Relaxed structures: Ti3In2Se6

In Ti3In2Se6, one Ti atom in 9 (site 2 of 2) was replaced by V, W or Pb. All runs used one cell of 33 atoms, in which the atoms and the lattice relaxed.

Ti3In2Se6 (C2/m), relaxed in PBEsol:
{"group": "C2/m", "cell": {"a": 6.137, "b": 10.638, "c": 7.928, "beta": 105.07}, "sites": [["In", "4g", 0, 0.1657, 0], ["Se", "4i", 0.2328, 0.5, 0.7006], ["Se", "8j", 0.2352, 0.166, 0.7022], ["Ti", "2c", 0, 0, 0.5], ["Ti", "4h", 0, 0.3303, 0.5]]}

V substituting for Ti (site 2 of 2) in Ti3In2Se6 (C2/m), 1 in 9, spin-polarized, relaxed in PBEsol:
33
Lattice="-0.9973 -5.3232 -7.6338 -0.9973 5.3232 -7.6338 9.1985 5.3232 -0.0069" pbc="T T T"
Se -0.947 -0.037 -12.957
Se 2.077 1.783 -12.998
Se 5.156 3.565 -12.99
Ti 0.037 1.8 -11.452
Ti 6.246 1.839 -11.459
Ti 3.107 3.52 -11.435
Ti 6.215 5.301 -11.447
Se 1.021 -0.037 -9.947
Se 4.144 1.756 -9.939
Se 1.057 3.559 -9.913
Se 7.235 3.555 -9.894
Se 4.126 5.335 -9.934
Se 7.196 7.106 -9.913
In 2.095 1.738 -7.689
In 2.072 -1.738 -7.64
In 8.175 1.738 -7.587
In 5.135 3.558 -7.638
In 5.135 7.087 -7.638
In 8.199 8.908 -7.637
Se 0.015 -1.764 -5.357
Se 0.017 1.765 -5.402
Se 3.035 3.555 -5.383
Se 3.086 0.01 -5.342
Se 6.126 1.756 -5.338
Se 6.144 5.335 -5.343
Ti 1.034 0.075 -3.818
Ti 4.024 1.839 -3.818
V 1.034 3.428 -3.818
Ti 7.163 3.52 -3.842
Ti 4.055 5.301 -3.83
Se 5.114 3.565 -2.287
Se 8.181 5.333 -2.301
Se 2.052 1.765 -2.234

V substituting for Ti (site 2 of 2) in Ti3In2Se6 (C2/m), 1 in 9, spin-polarized, relaxed in r2SCAN (doubtful):
33
Lattice="-1.0111 -5.5096 -7.6258 -1.0111 5.5096 -7.6258 9.4939 5.5096 -0.0288" pbc="T T T"
Se 2.155 1.813 -12.993
Se 5.328 3.669 -12.991
Se -0.985 -0.011 -12.93
Ti 6.471 1.986 -11.455
Ti 6.418 5.504 -11.468
Ti 3.207 -0.006 -11.447
Ti 0.066 1.843 -11.443
Ti 3.216 3.543 -11.45
Se 1.116 -0.011 -9.957
Se 1.117 3.672 -9.963
Se 4.263 5.506 -10.036
Se 4.324 1.826 -9.946
Se 7.463 3.694 -9.912
Se 7.47 7.322 -9.922
In 2.175 1.818 -7.665
In 8.477 9.249 -7.654
In 2.159 -1.771 -7.636
In 8.461 1.818 -7.625
In 5.318 3.756 -7.645
In 5.318 7.246 -7.645
Se -0.01 1.792 -5.376
Se 3.173 3.694 -5.378
Se 0.025 -1.838 -5.298
Se 3.185 0.017 -5.288
Se 6.312 1.826 -5.344
Se 6.373 5.506 -5.254
Ti 1.077 0.116 -3.818
Ti 4.165 1.986 -3.835
Ti 7.421 3.543 -3.84
V 1.077 3.569 -3.818
Se 8.463 5.527 -2.376
Se 2.163 1.792 -2.259
Se 5.308 3.669 -2.299

W substituting for Ti (site 2 of 2) in Ti3In2Se6 (C2/m), 1 in 9, relaxed in PBEsol:
33
Lattice="-0.9568 -5.3195 -7.6589 -0.9568 5.3195 -7.6589 9.162 5.3195 -0.0509" pbc="T T T"
Se 2.112 1.816 -13.054
Se -0.812 -0.053 -12.951
Se 5.248 3.575 -13.047
Ti 0.092 1.94 -11.497
Ti 3.171 3.541 -11.472
Ti 6.366 5.23 -11.501
Se 4.233 1.723 -10.126
Se 0.996 -0.053 -10.043
Se 4.204 5.346 -10.018
Se 7.233 7.136 -9.991
Se 7.309 3.522 -9.889
Se 1.139 3.592 -9.935
In 2.283 1.669 -7.868
In 2.078 -1.692 -7.651
In -0.937 3.628 -7.684
In 5.151 3.562 -7.693
In 5.151 7.11 -7.693
In 8.02 1.669 -7.518
Se 0.057 1.709 -5.604
Se 2.994 3.522 -5.497
Se 0.001 -1.727 -5.4
Se 3.098 0.021 -5.357
Se 6.098 5.346 -5.367
Se 6.07 1.723 -5.259
Ti 7.132 3.541 -3.913
Ti 3.937 5.23 -3.885
Ti 7.442 7.193 -3.915
Ti 1.049 0.232 -3.838
Ti 3.818 1.874 -3.812
W 1.049 3.205 -3.838
Se 8.161 5.34 -2.37
Se 5.054 3.575 -2.338
Se 2.041 1.709 -2.072

W substituting for Ti (site 2 of 2) in Ti3In2Se6 (C2/m), 1 in 9, relaxed in r2SCAN:
33
Lattice="-0.9693 -5.4531 -7.7424 -0.9693 5.4531 -7.7424 9.3638 5.4531 -0.0616" pbc="T T T"
Se 2.178 1.871 -13.167
Se 5.359 3.672 -13.133
Se -0.892 -0.095 -12.994
Ti 0.107 1.889 -11.624
Ti 3.256 3.61 -11.575
Ti 6.384 5.445 -11.599
Se 1.105 -0.095 -10.253
Se 4.367 1.775 -10.258
Se 1.162 3.626 -10.086
Se 7.505 3.631 -10.071
Se 4.279 5.448 -10.076
Se 7.399 7.324 -10.142
In 2.329 1.724 -8.034
In 5.273 3.632 -7.783
In -0.943 3.791 -7.77
In 5.273 7.338 -7.783
In 2.126 -1.662 -7.735
In 8.217 1.724 -7.532
Se 0.049 1.725 -5.696
Se 3.042 3.631 -5.496
Se 6.267 5.448 -5.491
Se 0.021 -1.827 -5.419
Se 3.182 0.015 -5.327
Se 6.179 1.775 -5.309
Ti 7.29 3.61 -3.991
Ti 4.162 5.445 -3.967
Ti 7.66 7.4 -3.985
Ti 1.076 0.329 -3.881
W 1.076 3.149 -3.881
Ti 3.856 1.947 -3.839
Se 8.334 5.468 -2.498
Se 5.187 3.672 -2.434
Se 2.103 1.725 -2.067

Pb substituting for Ti (site 2 of 2) in Ti3In2Se6 (C2/m), 1 in 9, relaxed in PBEsol:
33
Lattice="-1.0059 -5.4885 -7.4357 -1.0059 5.4885 -7.4357 9.4867 5.4885 -0.035" pbc="T T T"
Se -1.099 0.206 -12.725
Se 2.175 1.823 -12.69
Se 5.337 3.654 -12.712
Ti 6.277 1.809 -11.17
Ti 0.072 1.936 -11.159
Ti 3.23 3.629 -11.224
Ti 6.309 5.573 -11.224
Ti 3.322 0.084 -11.129
Se 1.171 3.647 -9.665
Se 7.192 3.676 -9.655
Se 4.28 5.448 -9.683
Se 7.457 7.311 -9.664
Se 1.244 0.206 -9.593
Se 4.269 1.874 -9.629
In -0.949 -3.587 -7.556
In 2.097 -1.811 -7.531
In 5.319 3.685 -7.459
In 5.319 7.318 -7.459
In -0.946 3.678 -7.352
In 2.1 1.901 -7.327
Se 3.175 0.003 -5.254
Se -0.146 1.527 -5.319
Se 6.368 1.874 -5.289
Se 3.445 3.676 -5.263
Se -0.02 -1.841 -5.218
Se 6.357 5.448 -5.235
Ti 1.078 -0.103 -3.724
Ti 4.36 1.809 -3.748
Pb 1.078 3.573 -3.724
Ti 7.408 3.629 -3.694
Se 5.3 3.654 -2.206
Se 8.468 5.491 -2.228
Se 2.302 1.527 -2.128

Pb substituting for Ti (site 2 of 2) in Ti3In2Se6 (C2/m), 1 in 9, relaxed in r2SCAN:
33
Lattice="-1.029 -5.5944 -7.5667 -1.029 5.5944 -7.5667 9.6792 5.5944 -0.0321" pbc="T T T"
Se -1.13 0.21 -12.934
Se 2.215 1.846 -12.87
Se 5.44 3.717 -12.91
Ti 0.07 1.948 -11.355
Ti 6.439 1.863 -11.366
Ti 3.287 3.696 -11.433
Ti 6.458 5.65 -11.424
Ti 3.361 0.056 -11.319
Se 4.364 1.899 -9.861
Se 1.179 3.721 -9.902
Se 7.338 3.749 -9.861
Se 4.364 5.56 -9.925
Se 7.603 7.441 -9.873
Se 1.269 0.21 -9.777
In -0.979 -3.648 -7.651
In 2.141 -1.85 -7.663
In 5.424 3.756 -7.588
In 5.424 7.418 -7.588
In 2.147 1.946 -7.493
In -0.972 3.744 -7.481
Se -0.138 1.578 -5.367
Se 3.235 0.007 -5.318
Se 6.483 1.899 -5.315
Se 3.509 3.749 -5.316
Se 6.484 5.56 -5.251
Se -0.011 -1.873 -5.242
Ti 1.099 -0.06 -3.789
Ti 4.409 1.863 -3.81
Pb 1.099 3.668 -3.789
Ti 7.561 3.696 -3.743
Se 5.407 3.717 -2.267
Se 8.641 5.602 -2.291
Se 2.335 1.578 -2.211
